Relaxed structures: Ba2GeO2S2

Films of Ba2GeO2S2 with (010) faces were cut to different thicknesses. Each has the bulk's composition, and bare surfaces. Indices refer to the conventional cell of the ordered crystal (P21/m). The in-plane lattice was held at the bulk's, and all atoms relaxed.

Ba2GeO2S2 (P21/m), relaxed in r2SCAN+D3(BJ):
{"group": "P2_1/m", "cell": {"a": 6.611, "b": 6.175, "c": 7.974, "beta": 107.88}, "sites": [["Ba", "2e", 0.1881, 0.75, 0.037], ["Ba", "2e", 0.208, 0.75, 0.5516], ["Ge", "2e", 0.2278, 0.25, 0.8025], ["O", "4f", 0.0534, 0.0245, 0.7548], ["S", "2e", 0.3812, 0.25, 0.0886], ["S", "2e", 0.4021, 0.25, 0.6093]]}

The (010) surface of Ba2GeO2S2 (P21/m), 6.1 Å film, relaxed in HSE06:
14
Lattice="8.0431 0.0031 0 -2.048 6.3396 0 0 0 18.853" pbc="T T F"
O 2.347 0.424 7.226
S 6.786 3.738 7.17
Ba 4.752 1.141 7.448
Ge 0.116 5.219 8.016
S 2.206 4.489 8.382
Ba 0.8 1.764 8.832
O 6.522 0.708 9.222
O -0.527 5.635 9.631
Ba 5.195 4.579 10.021
S 3.789 1.853 10.471
Ge 5.879 1.123 10.836
Ba 1.243 5.202 11.405
O 3.648 5.919 11.627
S -0.791 2.605 11.683

The (010) surface of Ba2GeO2S2 (P21/m), 6.1 Å film, relaxed in PBEsol:
14
Lattice="7.9406 -0.0002 0 -2.0245 6.2552 0 0 0 18.853" pbc="T T F"
O 2.313 0.444 7.212
S 6.685 3.653 7.179
Ba 4.702 1.144 7.457
Ge 0.119 5.148 8.015
S 2.22 4.444 8.406
Ba 0.8 1.754 8.85
O 6.449 0.687 9.212
O -0.532 5.568 9.641
Ba 5.116 4.501 10.003
S 3.696 1.811 10.447
Ge 5.797 1.107 10.838
Ba 1.214 5.111 11.396
O 3.604 5.811 11.641
S -0.769 2.602 11.674

The (010) surface of Ba2GeO2S2 (P21/m), 6.1 Å film, relaxed in r2SCAN:
14
Lattice="8.0316 0.0035 0 -2.0448 6.3273 0 0 0 18.853" pbc="T T F"
O 2.342 0.429 7.211
S 6.773 3.736 7.158
Ba 4.75 1.163 7.429
Ge 0.128 5.209 8.005
S 2.225 4.486 8.367
Ba 0.803 1.764 8.841
O 6.501 0.713 9.227
O -0.515 5.618 9.626
Ba 5.184 4.567 10.012
S 3.762 1.845 10.486
Ge 5.859 1.122 10.848
Ba 1.237 5.168 11.424
O 3.644 5.902 11.642
S -0.786 2.594 11.695

The (010) surface of Ba2GeO2S2 (P21/m), 6.1 Å film, relaxed in r2SCAN+D3(BJ):
14
Lattice="7.9847 -0.0013 0 -2.0366 6.2892 0 0 0 18.853" pbc="T T F"
S 6.732 3.705 7.143
O 2.325 0.437 7.208
Ba 4.725 1.173 7.42
Ge 0.132 5.177 7.996
S 2.23 4.459 8.345
Ba 0.801 1.757 8.853
O 6.455 0.717 9.233
O -0.507 5.571 9.62
Ba 5.147 4.531 10
S 3.718 1.829 10.508
Ge 5.816 1.111 10.857
Ba 1.223 5.115 11.433
O 3.623 5.851 11.645
S -0.784 2.583 11.71

The (010) surface of Ba2GeO2S2 (P21/m), 9.2 Å film, relaxed in HSE06:
21
Lattice="8.0431 0.0031 0 -2.048 6.3396 0 0 0 21.9112" pbc="T T F"
O 2.078 0.088 6.844
S 1.866 3.782 7.727
S 6.17 3.85 7.652
Ge 0.02 4.972 7.822
Ba -0.008 1.204 7.896
Ba 3.908 1.421 7.995
O 0.019 5.781 9.414
O 5.911 0.308 9.522
Ge 5.984 1.332 10.956
S -0.071 2.259 10.956
S 4.116 2.514 10.956
Ba 1.947 4.884 10.956
Ba 6.13 5.002 10.956
O 5.911 0.308 12.39
O 0.019 5.781 12.497
Ba 3.908 1.421 13.916
Ba -0.008 1.204 14.016
Ge 0.02 4.972 14.089
S 1.866 3.782 14.184
S 6.17 3.85 14.26
O 2.078 0.088 15.067

The (010) surface of Ba2GeO2S2 (P21/m), 9.2 Å film, relaxed in PBEsol:
21
Lattice="7.9406 -0.0002 0 -2.0245 6.2552 0 0 0 21.9112" pbc="T T F"
O 2.043 0.076 6.824
S 6.047 3.769 7.749
S 1.88 3.732 7.81
Ge 0.009 4.895 7.85
Ba 0.004 1.184 7.954
Ba 3.867 1.367 8.021
O 0.003 5.779 9.425
O 5.864 0.273 9.524
Ge 5.918 1.332 10.956
S -0.033 2.27 10.956
S 4.011 2.453 10.956
Ba 1.921 4.849 10.956
Ba 6.02 4.936 10.956
O 5.864 0.273 12.387
O 0.003 5.779 12.487
Ba 3.867 1.367 13.89
Ba 0.004 1.184 13.957
S 1.88 3.732 14.101
Ge 0.009 4.895 14.062
S 6.047 3.769 14.162
O 2.043 0.076 15.087

The (010) surface of Ba2GeO2S2 (P21/m), 9.2 Å film, relaxed in r2SCAN:
21
Lattice="8.0316 0.0035 0 -2.0448 6.3273 0 0 0 21.9112" pbc="T T F"
O 2.071 0.075 6.81
S 1.877 3.791 7.737
S 6.145 3.848 7.67
Ge 0.016 4.962 7.816
Ba -0.007 1.191 7.894
Ba 3.913 1.397 7.978
O 0.012 5.807 9.398
O 5.923 0.289 9.526
Ge 5.982 1.331 10.956
S -0.064 2.27 10.956
S 4.093 2.48 10.956
Ba 1.945 4.889 10.956
Ba 6.101 5.002 10.956
O 5.923 0.289 12.385
O 0.012 5.807 12.513
Ba 3.913 1.397 13.933
Ba -0.007 1.191 14.017
Ge 0.016 4.962 14.095
S 1.877 3.791 14.174
S 6.145 3.848 14.241
O 2.071 0.075 15.101

The (010) surface of Ba2GeO2S2 (P21/m), 9.2 Å film, relaxed in r2SCAN+D3(BJ):
21
Lattice="7.9847 -0.0013 0 -2.0366 6.2892 0 0 0 21.9112" pbc="T T F"
O 2.055 0.067 6.797
S 6.091 3.817 7.689
S 1.878 3.772 7.753
Ge 0.011 4.929 7.82
Ba -0.009 1.18 7.899
Ba 3.896 1.376 7.978
O 0.004 5.791 9.393
O 5.898 0.275 9.531
Ge 5.95 1.324 10.956
S -0.053 2.266 10.956
S 4.053 2.452 10.956
Ba 1.932 4.865 10.956
Ba 6.052 4.973 10.956
O 5.898 0.275 12.38
O 0.004 5.791 12.519
Ba 3.896 1.376 13.933
Ba -0.009 1.18 14.012
Ge 0.011 4.929 14.091
S 1.878 3.772 14.159
S 6.091 3.817 14.222
O 2.055 0.067 15.114

The (010) surface of Ba2GeO2S2 (P21/m), 12.2 Å film, relaxed in HSE06:
28
Lattice="8.0431 0.0031 0 -2.048 6.3396 0 0 0 24.9695" pbc="T T F"
O 2.052 0.307 6.887
S 1.832 3.98 7.688
S 6.134 4.096 7.672
Ba -0.068 1.417 7.837
Ge 0.004 5.183 7.851
Ba 3.877 1.665 8.002
O 5.888 0.533 9.383
O 0.041 5.943 9.466
Ge 5.975 1.484 10.869
S -0.087 2.42 10.92
Ba 1.978 5.033 10.917
Ba 6.128 5.169 10.943
S 4.119 2.657 10.997
O 5.938 0.334 12.205
O 0.057 6.009 12.764
Ba -0.133 1.174 14.026
S 1.876 3.685 13.973
S 6.082 3.923 14.05
Ba 4.017 1.31 14.053
Ge 0.02 4.859 14.101
O 5.954 0.4 15.504
O 0.107 5.81 15.587
Ba 2.118 4.677 16.968
Ge 5.991 1.159 17.119
Ba 6.063 4.926 17.133
S -0.139 2.247 17.297
S 4.163 2.363 17.281
O 3.943 6.035 18.082

The (010) surface of Ba2GeO2S2 (P21/m), 12.2 Å film, relaxed in PBEsol:
28
Lattice="7.9406 -0.0002 0 -2.0245 6.2552 0 0 0 24.9695" pbc="T T F"
O 2.042 0.273 6.858
S 1.877 3.923 7.808
S 6.043 3.974 7.764
Ba -0.008 1.383 7.95
Ge 0.01 5.089 7.875
Ba 3.865 1.576 8.042
O 5.865 0.466 9.449
O 0.015 5.948 9.465
Ge 5.917 1.476 10.921
Ba 1.942 4.996 10.932
Ba 6.012 5.095 10.943
S -0.043 2.428 10.972
S 4.014 2.581 11.012
O 5.891 0.317 12.271
O 0.025 5.938 12.699
Ba -0.095 1.16 14.027
Ba 3.974 1.259 14.037
S 1.902 3.674 13.958
S 5.959 3.826 13.998
Ge -0.001 4.779 14.049
O 5.901 0.307 15.504
O 0.051 5.789 15.52
Ba 2.052 4.679 16.928
Ba 5.924 4.872 17.02
Ge 5.906 1.166 17.094
S -0.127 2.281 17.206
S 4.039 2.332 17.162
O 3.874 5.982 18.112

The (010) surface of Ba2GeO2S2 (P21/m), 12.2 Å film, relaxed in r2SCAN:
28
Lattice="8.0316 0.0035 0 -2.0448 6.3273 0 0 0 24.9695" pbc="T T F"
O 2.066 0.27 6.827
S 1.867 3.976 7.712
S 6.134 4.055 7.666
Ge 0.014 5.153 7.824
Ba -0.03 1.384 7.858
Ba 3.905 1.605 7.975
O 5.919 0.479 9.423
O 0.024 5.968 9.422
Ge 5.98 1.473 10.892
S -0.075 2.425 10.933
Ba 1.968 5.036 10.913
Ba 6.094 5.16 10.926
S 4.095 2.608 10.982
O 5.949 0.332 12.243
O 0.038 5.999 12.727
Ba -0.107 1.171 14.044
S 1.892 3.723 13.987
S 6.062 3.906 14.037
Ba 4.019 1.295 14.057
Ge 0.007 4.858 14.078
O 5.963 0.363 15.548
O 0.068 5.852 15.546
Ba 2.081 4.725 16.994
Ge 5.973 1.178 17.146
Ba 6.016 4.946 17.112
S -0.147 2.275 17.304
S 4.12 2.355 17.258
O 3.921 6.061 18.142

The (010) surface of Ba2GeO2S2 (P21/m), 12.2 Å film, relaxed in r2SCAN+D3(BJ):
28
Lattice="7.9847 -0.0013 0 -2.0366 6.2892 0 0 0 24.9695" pbc="T T F"
O 2.044 0.257 6.815
S 1.863 3.954 7.732
S 6.075 4.017 7.69
Ge 0.003 5.116 7.829
Ba -0.035 1.368 7.871
Ba 3.881 1.578 7.986
O 5.889 0.458 9.445
O 0.011 5.953 9.415
Ge 5.945 1.464 10.906
S -0.066 2.419 10.941
Ba 1.95 5.009 10.915
Ba 6.043 5.127 10.93
S 4.052 2.578 10.991
O 5.92 0.323 12.257
O 0.028 5.964 12.713
Ba -0.095 1.161 14.04
S 1.896 3.71 13.979
S 6.014 3.869 14.029
Ba 3.998 1.279 14.054
Ge 0.004 4.824 14.064
O 0.059 5.83 15.524
O 5.937 0.335 15.554
Ba 2.067 4.71 16.984
Ge 5.945 1.172 17.141
Ba 5.984 4.919 17.098
S 4.085 2.334 17.237
S -0.127 2.271 17.279
O 3.905 6.031 18.155

The (010) surface of Ba2GeO2S2 (P21/m), 15.3 Å film, relaxed in HSE06:
35
Lattice="8.0431 0.0031 0 -2.048 6.3396 0 0 0 28.0278" pbc="T T F"
O 2.07 0.169 6.84
S 6.157 3.945 7.636
S 1.855 3.849 7.673
Ba -0.034 1.282 7.837
Ge 0.02 5.047 7.808
Ba 3.896 1.512 7.982
O 5.91 0.383 9.416
O 0.044 5.827 9.414
Ge 5.985 1.368 10.881
S -0.075 2.302 10.913
Ba 1.978 4.916 10.896
Ba 6.131 5.052 10.902
S 4.122 2.533 10.968
O 5.94 0.254 12.251
O 0.06 5.885 12.627
Ba -0.117 1.083 14.014
Ba 4.003 1.215 14.014
S 1.882 3.637 14.014
S 6.096 3.826 14.014
Ge 0.021 4.79 14.014
O 0.06 5.885 15.4
O 5.94 0.254 15.777
Ge 5.985 1.368 17.146
S -0.075 2.302 17.114
S 4.122 2.533 17.06
Ba 1.978 4.916 17.131
Ba 6.131 5.052 17.126
O 5.91 0.383 18.612
O 0.044 5.827 18.614
Ba 3.896 1.512 20.046
Ba -0.034 1.282 20.191
Ge 0.02 5.047 20.22
S 1.855 3.849 20.355
S 6.157 3.945 20.392
O 2.07 0.169 21.187

The (010) surface of Ba2GeO2S2 (P21/m), 15.3 Å film, relaxed in PBEsol:
35
Lattice="7.9406 -0.0002 0 -2.0245 6.2552 0 0 0 28.0278" pbc="T T F"
O 2.04 0.153 6.847
S 1.876 3.801 7.801
S 6.043 3.851 7.758
Ba -0.008 1.261 7.949
Ge 0.01 4.968 7.865
Ba 3.862 1.45 8.043
O 5.866 0.341 9.472
O 0.017 5.832 9.451
Ge 5.917 1.365 10.933
Ba 1.941 4.88 10.934
Ba 6.014 4.982 10.936
S -0.04 2.313 10.971
S 4.013 2.47 11.007
O 5.886 0.227 12.303
O 0.027 5.83 12.624
Ba -0.085 1.072 14.014
Ba 3.959 1.179 14.014
S 1.906 3.619 14.014
S 5.972 3.743 14.014
Ge 0.003 4.712 14.014
O 0.027 5.83 15.403
O 5.886 0.227 15.725
S 4.013 2.47 17.02
Ge 5.917 1.365 17.094
S -0.04 2.313 17.057
Ba 1.941 4.88 17.093
Ba 6.014 4.982 17.092
O 5.866 0.341 18.556
O 0.017 5.832 18.576
Ba 3.862 1.45 19.985
Ba -0.008 1.261 20.079
S 1.876 3.801 20.226
Ge 0.01 4.968 20.163
S 6.043 3.851 20.27
O 2.04 0.153 21.181

The (010) surface of Ba2GeO2S2 (P21/m), 15.3 Å film, relaxed in r2SCAN:
35
Lattice="8.0316 0.0035 0 -2.0448 6.3273 0 0 0 28.0278" pbc="T T F"
O 2.064 0.15 6.791
S 6.135 3.933 7.639
S 1.868 3.854 7.68
Ba -0.028 1.263 7.833
Ge 0.016 5.033 7.788
Ba 3.903 1.479 7.957
O 5.921 0.354 9.428
O 0.03 5.855 9.382
Ge 5.982 1.366 10.884
S -0.069 2.311 10.909
Ba 1.97 4.923 10.891
Ba 6.1 5.051 10.893
S 4.097 2.5 10.957
O 5.948 0.249 12.258
O 0.043 5.894 12.625
Ba -0.096 1.085 14.014
Ba 4.007 1.212 14.014
S 1.898 3.67 14.014
S 6.078 3.822 14.014
Ge 0.015 4.792 14.014
O 0.043 5.894 15.403
O 5.948 0.249 15.77
Ge 5.982 1.366 17.143
S -0.069 2.311 17.119
S 4.097 2.5 17.071
Ba 1.97 4.923 17.137
Ba 6.1 5.051 17.134
O 5.921 0.354 18.599
O 0.03 5.855 18.646
Ba 3.903 1.479 20.071
Ba -0.028 1.263 20.194
Ge 0.016 5.033 20.24
S 1.868 3.854 20.348
S 6.135 3.933 20.389
O 2.064 0.15 21.237

The (010) surface of Ba2GeO2S2 (P21/m), 15.3 Å film, relaxed in r2SCAN+D3(BJ):
35
Lattice="7.9847 -0.0013 0 -2.0366 6.2892 0 0 0 28.0278" pbc="T T F"
O 2.047 0.139 6.79
S 1.869 3.834 7.711
S 6.081 3.898 7.673
Ge 0.009 4.998 7.805
Ba -0.028 1.25 7.856
Ba 3.884 1.455 7.973
O 0.021 5.841 9.388
O 5.896 0.338 9.453
Ge 5.95 1.358 10.903
S -0.057 2.308 10.926
Ba 1.955 4.897 10.905
Ba 6.05 5.02 10.907
S 4.057 2.473 10.971
O 5.921 0.238 12.273
O 0.033 5.865 12.627
Ba -0.084 1.079 14.014
Ba 3.986 1.2 14.014
S 1.902 3.66 14.014
S 6.028 3.788 14.014
Ge 0.009 4.761 14.014
O 0.033 5.865 15.4
O 5.921 0.238 15.755
Ge 5.95 1.358 17.125
S -0.057 2.308 17.102
S 4.057 2.473 17.057
Ba 1.955 4.897 17.123
Ba 6.05 5.02 17.121
O 5.896 0.338 18.575
O 0.021 5.841 18.64
Ba 3.884 1.455 20.055
Ba -0.028 1.25 20.172
Ge 0.009 4.998 20.223
S 1.869 3.834 20.317
S 6.081 3.898 20.355
O 2.047 0.139 21.238
